Relaxed structures: Ba6Se3TeS2

In Ba6Se3TeS2, every Ba atom was replaced by Ca, Sr or Pb. Each began in the structure of Ba6Se3TeS2, and the atoms and the lattice relaxed within its symmetry.

Ca6Se3TeS2 (C2/m), relaxed in HSE06:
{"group": "C2/m", "cell": {"a": 13.245, "b": 5.967, "c": 8.392, "beta": 108.38}, "sites": [["Ca", "2b", 0, 0.5, 0], ["Ca", "2d", 0, 0.5, 0.5], ["Ca", "4i", 0.1736, 0, 0.8494], ["Ca", "4i", 0.1768, 0, 0.3255], ["S", "4i", 0.1649, 0.5, 0.8364], ["Se", "2a", 0, 0, 0], ["Se", "4i", 0.1673, 0.5, 0.3306], ["Te", "2c", 0, 0, 0.5]]}

Ca6Se3TeS2 (C2/m), relaxed in PBEsol:
{"group": "C2/m", "cell": {"a": 13.082, "b": 5.893, "c": 8.29, "beta": 108.4}, "sites": [["Ca", "2b", 0, 0.5, 0], ["Ca", "2d", 0, 0.5, 0.5], ["Ca", "4i", 0.1737, 0, 0.8495], ["Ca", "4i", 0.1768, 0, 0.3254], ["S", "4i", 0.1642, 0.5, 0.8358], ["Se", "2a", 0, 0, 0], ["Se", "4i", 0.1673, 0.5, 0.3308], ["Te", "2c", 0, 0, 0.5]]}

Ca6Se3TeS2 (C2/m), relaxed in r2SCAN:
{"group": "C2/m", "cell": {"a": 13.237, "b": 5.962, "c": 8.386, "beta": 108.39}, "sites": [["Ca", "2b", 0, 0.5, 0], ["Ca", "2d", 0, 0.5, 0.5], ["Ca", "4i", 0.1735, 0, 0.8493], ["Ca", "4i", 0.1767, 0, 0.3255], ["S", "4i", 0.1648, 0.5, 0.8363], ["Se", "2a", 0, 0, 0], ["Se", "4i", 0.1673, 0.5, 0.3306], ["Te", "2c", 0, 0, 0.5]]}

Sr6Se3TeS2 (C2/m), relaxed in PBEsol:
{"group": "C2/m", "cell": {"a": 13.816, "b": 6.219, "c": 8.753, "beta": 108.41}, "sites": [["S", "4i", 0.1642, 0.5, 0.8356], ["Se", "2a", 0, 0, 0], ["Se", "4i", 0.1674, 0.5, 0.331], ["Sr", "2b", 0, 0.5, 0], ["Sr", "2d", 0, 0.5, 0.5], ["Sr", "4i", 0.1728, 0, 0.8481], ["Sr", "4i", 0.1762, 0, 0.3264], ["Te", "2c", 0, 0, 0.5]]}

Sr6Se3TeS2 (C2/m), relaxed in r2SCAN:
{"group": "C2/m", "cell": {"a": 13.995, "b": 6.299, "c": 8.865, "beta": 108.4}, "sites": [["S", "4i", 0.1647, 0.5, 0.836], ["Se", "2a", 0, 0, 0], ["Se", "4i", 0.1674, 0.5, 0.3308], ["Sr", "2b", 0, 0.5, 0], ["Sr", "2d", 0, 0.5, 0.5], ["Sr", "4i", 0.1727, 0, 0.8479], ["Sr", "4i", 0.1761, 0, 0.3264], ["Te", "2c", 0, 0, 0.5]]}

Pb6Se3TeS2 (C2/m), relaxed in HSE06:
{"group": "C2/m", "cell": {"a": 13.761, "b": 6.189, "c": 8.704, "beta": 108.4}, "sites": [["Pb", "2b", 0, 0.5, 0], ["Pb", "2d", 0, 0.5, 0.5], ["Pb", "4i", 0.1727, 0, 0.848], ["Pb", "4i", 0.1765, 0, 0.3265], ["S", "4i", 0.162, 0.5, 0.8334], ["Se", "2a", 0, 0, 0], ["Se", "4i", 0.1676, 0.5, 0.3321], ["Te", "2c", 0, 0, 0.5]]}

Pb6Se3TeS2 (C2/m), relaxed in PBEsol:
{"group": "C2/m", "cell": {"a": 13.608, "b": 6.119, "c": 8.611, "beta": 108.42}, "sites": [["Pb", "2b", 0, 0.5, 0], ["Pb", "2d", 0, 0.5, 0.5], ["Pb", "4i", 0.173, 0, 0.8484], ["Pb", "4i", 0.1765, 0, 0.3258], ["S", "4i", 0.161, 0.5, 0.8327], ["Se", "2a", 0, 0, 0], ["Se", "4i", 0.1678, 0.5, 0.3323], ["Te", "2c", 0, 0, 0.5]]}

Pb6Se3TeS2 (C2/m), relaxed in r2SCAN:
{"group": "C2/m", "cell": {"a": 13.781, "b": 6.196, "c": 8.718, "beta": 108.4}, "sites": [["Pb", "2b", 0, 0.5, 0], ["Pb", "2d", 0, 0.5, 0.5], ["Pb", "4i", 0.1727, 0, 0.8482], ["Pb", "4i", 0.1766, 0, 0.3263], ["S", "4i", 0.1618, 0.5, 0.8334], ["Se", "2a", 0, 0, 0], ["Se", "4i", 0.1678, 0.5, 0.3319], ["Te", "2c", 0, 0, 0.5]]}

Sr6Se3TeS2 (C2/m), held on the lattice of Ba6Se3TeS2, relaxed in HSE06:
{"group": "C2/m", "cell": {"a": 14.791, "b": 6.659, "c": 9.369, "beta": 108.39}, "sites": [["S", "4i", 0.1697, 0.5, 0.8395], ["Se", "2a", 0, 0, 0], ["Se", "4i", 0.1664, 0.5, 0.3296], ["Sr", "2b", 0, 0.5, 0], ["Sr", "2d", 0, 0.5, 0.5], ["Sr", "4i", 0.1739, 0, 0.8492], ["Sr", "4i", 0.1757, 0, 0.325], ["Te", "2c", 0, 0, 0.5]]}

Sr6Se3TeS2 (C2/m), held on the lattice of Ba6Se3TeS2, relaxed in PBEsol:
{"group": "C2/m", "cell": {"a": 14.6, "b": 6.571, "c": 9.248, "beta": 108.41}, "sites": [["S", "4i", 0.1686, 0.5, 0.8387], ["Se", "2a", 0, 0, 0], ["Se", "4i", 0.1668, 0.5, 0.33], ["Sr", "2b", 0, 0.5, 0], ["Sr", "2d", 0, 0.5, 0.5], ["Sr", "4i", 0.1736, 0, 0.8489], ["Sr", "4i", 0.1759, 0, 0.3255], ["Te", "2c", 0, 0, 0.5]]}

Sr6Se3TeS2 (C2/m), held on the lattice of Ba6Se3TeS2, relaxed in r2SCAN:
{"group": "C2/m", "cell": {"a": 14.825, "b": 6.672, "c": 9.39, "beta": 108.4}, "sites": [["S", "4i", 0.1693, 0.5, 0.8392], ["Se", "2a", 0, 0, 0], ["Se", "4i", 0.1665, 0.5, 0.3296], ["Sr", "2b", 0, 0.5, 0], ["Sr", "2d", 0, 0.5, 0.5], ["Sr", "4i", 0.1737, 0, 0.8489], ["Sr", "4i", 0.1756, 0, 0.3252], ["Te", "2c", 0, 0, 0.5]]}
